Orthorhombic ZrTaMo2Si4 from first principles

ZrTaMo2Si4 was derived from ZrTiV2Si4 (Pmm2; itself made from TiSi by substitution) by replacing V by Mo, then replacing Ti by Ta.

How was it computed?
Structure relaxed by r2SCAN in our DFT code. Also run on that structure: RPBE (VASP). Relaxed separately: PBE (our DFT code) and the machine-learned potential PET-OMat-S.

Computing times, on virtual CPUs of a shared Intel Xeon (Granite Rapids) server
Method | k-points | One run
r2SCAN (our DFT code) | 11×5×8 | 2.3 min on 2 CPUs
r2SCAN (VASP) | 11×5×8 | not given
PBE (our DFT code) | 11×5×8 | 1.7 min on 1 CPU
RPBE (VASP) | 11×5×8 | not given
PET-OMat-S | n/a | under 1 s on 1 CPU
One run is the wall time to compute the 8-atom cell from scratch, at fixed geometry with those k-points, plus any analysis of its bands, orbitals and charges, which differs between methods.

A machine-learned potential finds that this structure, once disturbed, distorts and gains at least 215 meV per atom. The density of states is a broadened average over interpolated bands, and can be 20% or more from the value at the Fermi level itself.

Where are the atoms?
Orthorhombic, Pmm2 (No. 25), with a = 3.544 Å, b = 7.219 Å, c = 4.943 Å
Si 2g (0, 0.253, 0.485), 2h (1/2, 0.258, 0.122)
Ta 1d (1/2, 1/2, 0.615)
Mo 1b (0, 1/2, 0.097), 1c (1/2, 0, 0.499)
Zr 1a (0, 0, 0.981)

What does the calculation predict?
Method | Formation energy (eV/atom) | Volume per atom (Å³) | Density of states at E_F (states/eV per atom)
r2SCAN | −0.203 | 15.80 | 0.53
PBE | −0.209 | 15.95 | 0.64
PET-OMat-S | −0.225 | 15.91 | n/a
RPBE | n/a | n/a | 0.60

It has no band gap in r2SCAN, and the states at the Fermi level are mainly Mo d and Ta d.

What is known of its stability?
At 0 K, PET-OMat-S finds it unstable, with imaginary vibration at the zone centre (down to 52i cm⁻¹).